Relaxed structures: SnIn

Films of SnIn with (010) faces were cut to different thicknesses. Each has the bulk's composition, and bare surfaces. Indices refer to the conventional cell of the ordered crystal (C2/m). On the cubic axes of the simpler crystal in which Sn and In aren't told apart, (010) is of the type {110}. The in-plane lattice was held at the bulk's, and all atoms relaxed.

SnIn (C2/m), relaxed in PBEsol:
{"group": "C2/m", "cell": {"a": 5.834, "b": 3.379, "c": 5.631, "beta": 109.88}, "sites": [["In", "2d", 0, 0.5, 0.5], ["Sn", "2a", 0, 0, 0]]}

SnIn (C2/m), relaxed in r2SCAN:
{"group": "C2/m", "cell": {"a": 5.878, "b": 3.428, "c": 5.662, "beta": 109.47}, "sites": [["In", "2d", 0, 0.5, 0.5], ["Sn", "2a", 0, 0, 0]]}

The (010) surface of SnIn (C2/m), 6.7 Å film, relaxed in PBEsol:
8
Lattice="5.6271 -0.0632 0 -1.9073 5.5037 0 0 0 18.0541" pbc="T T F"
In 2.814 -0.032 6.468
Sn -0.954 2.752 6.866
Sn 0 0 8.119
In 1.86 2.72 8.233
In 2.814 -0.032 9.822
Sn -0.954 2.752 9.935
Sn 0 0 11.188
In 1.86 2.72 11.586

The (010) surface of SnIn (C2/m), 6.7 Å film, relaxed in r2SCAN:
8
Lattice="5.6604 -0.0519 0 -1.9069 5.5594 0 0 0 18.0541" pbc="T T F"
In 2.83 -0.026 6.385
Sn -0.953 2.78 6.884
Sn 0 0 8.101
In 1.877 2.754 8.236
In 2.83 -0.026 9.819
Sn -0.953 2.78 9.953
Sn 0 0 11.17
In 1.877 2.754 11.669

The (010) surface of SnIn (C2/m), 8.4 Å film, relaxed in PBEsol:
10
Lattice="5.6271 -0.0632 0 -1.9073 5.5037 0 0 0 19.7388" pbc="T T F"
In 2.814 -0.032 6.574
Sn -0.954 2.752 6.735
Sn 0 0 8.232
In 1.86 2.72 8.203
In 2.814 -0.032 9.869
Sn -0.954 2.752 9.869
Sn 0 0 11.507
In 1.86 2.72 11.536
Sn -0.954 2.752 13.004
In 2.814 -0.032 13.165

The (010) surface of SnIn (C2/m), 8.4 Å film, relaxed in r2SCAN:
10
Lattice="5.6604 -0.0519 0 -1.9069 5.5594 0 0 0 19.7388" pbc="T T F"
In 2.83 -0.026 6.53
Sn -0.953 2.78 6.763
Sn 0 0 8.232
In 1.877 2.754 8.201
In 2.83 -0.026 9.869
Sn -0.953 2.78 9.869
Sn 0 0 11.507
In 1.877 2.754 11.537
Sn -0.953 2.78 12.976
In 2.83 -0.026 13.209

The (010) surface of SnIn (C2/m), 10.1 Å film, relaxed in PBEsol:
12
Lattice="5.6271 -0.0632 0 -1.9073 5.5037 0 0 0 21.4234" pbc="T T F"
In 2.814 -0.032 6.627
Sn -0.954 2.752 6.799
Sn 0 0 8.076
In 1.86 2.72 8.115
In 2.814 -0.032 9.906
Sn -0.954 2.752 9.978
Sn 0 0 11.445
In 1.86 2.72 11.518
In 2.814 -0.032 13.308
Sn -0.954 2.752 13.347
Sn 0 0 14.624
In 1.86 2.72 14.797

The (010) surface of SnIn (C2/m), 10.1 Å film, relaxed in r2SCAN:
12
Lattice="5.6604 -0.0519 0 -1.9069 5.5594 0 0 0 21.4234" pbc="T T F"
In 2.83 -0.026 6.551
Sn -0.953 2.78 6.818
Sn 0 0 8.001
In 1.877 2.754 8.089
In 2.83 -0.026 9.884
Sn -0.953 2.78 10.027
Sn 0 0 11.396
In 1.877 2.754 11.539
In 2.83 -0.026 13.335
Sn -0.953 2.78 13.422
Sn 0 0 14.605
In 1.877 2.754 14.872

The (010) surface of SnIn (C2/m), 11.8 Å film, relaxed in PBEsol:
14
Lattice="5.6271 -0.0632 0 -1.9073 5.5037 0 0 0 23.1081" pbc="T T F"
In 2.814 -0.032 6.67
Sn -0.954 2.752 6.785
Sn 0 0 8.18
In 1.86 2.72 8.162
In 2.814 -0.032 9.911
Sn -0.954 2.752 9.858
Sn 0 0 11.554
In 1.86 2.72 11.554
In 2.814 -0.032 13.197
Sn -0.954 2.752 13.25
Sn 0 0 14.928
In 1.86 2.72 14.946
Sn -0.954 2.752 16.323
In 2.814 -0.032 16.438

The (010) surface of SnIn (C2/m), 11.8 Å film, relaxed in r2SCAN:
14
Lattice="5.6604 -0.0519 0 -1.9069 5.5594 0 0 0 23.1081" pbc="T T F"
In 2.83 -0.026 6.61
Sn -0.953 2.78 6.746
Sn 0 0 8.133
In 1.877 2.754 8.108
Sn -0.953 2.78 9.819
In 2.83 -0.026 9.896
Sn 0 0 11.554
In 1.877 2.754 11.554
In 2.83 -0.026 13.212
Sn -0.953 2.78 13.289
Sn 0 0 14.975
In 1.877 2.754 15
Sn -0.953 2.78 16.362
In 2.83 -0.026 16.498
